Crystal record: InGa3Sb2P6 (P-4m2)

InGa3Sb2P6 was built from InGa3Al2P6 (P-4m2; itself made from GaAlP2 by substitution) by replacing Al by Sb.

Structure relaxed by PBEsol in the program VASP. Relaxed separately: the machine-learned potential PET-OMAD-S.

Computing times, on virtual CPUs of a shared server
Method | k-points | One run
PBEsol (VASP) | 8×8×2 | not given
MS2 (GPAW) | 8×8×2 | 4.2 min on 8 CPUs
PET-OMAD-S | n/a | under 1 s on 1 CPU
One run is the wall time to compute the 12-atom cell from scratch, at fixed geometry with those k-points, plus any analysis of its bands, orbitals and charges, which differs between methods.

A machine-learned potential finds that this structure, once disturbed, distorts and gains at least 95 meV per atom. The density of states is a broadened average over interpolated bands, and can be 20% or more from the value at the Fermi level itself. The formation energy's elemental references include orthorhombic P.

Method | Formation energy (eV/atom) | Volume per atom (Å³) | Density of states within 0.4 eV of E_F (states/eV per atom)
PBEsol | 0.034 | 23.91 | 0.39
PET-OMAD-S | 0.015 | 23.83 | n/a

It has no band gap in PBEsol.

At 0 K, PET-OMAD-S finds it unstable, with imaginary vibration at the zone centre (down to 25i cm⁻¹). In PBEsol it is unstable against its elements.

{"space_group": "P-4m2 (No. 115)", "abc_angstrom": [3.946, 3.946, 18.428], "angles": [90, 90, 90], "sites": [["Sb", "2f", 0.5, 0.5, 0.1719], ["P", "2g", 0, 0.5, 0.272], ["P", "2g", 0.5, 0, 0.0714], ["P", "2g", 0.5, 0, 0.4149], ["Ga", "2e", 0, 0, 0.3437], ["Ga", "1a", 0, 0, 0], ["In", "1c", 0.5, 0.5, 0.5]]}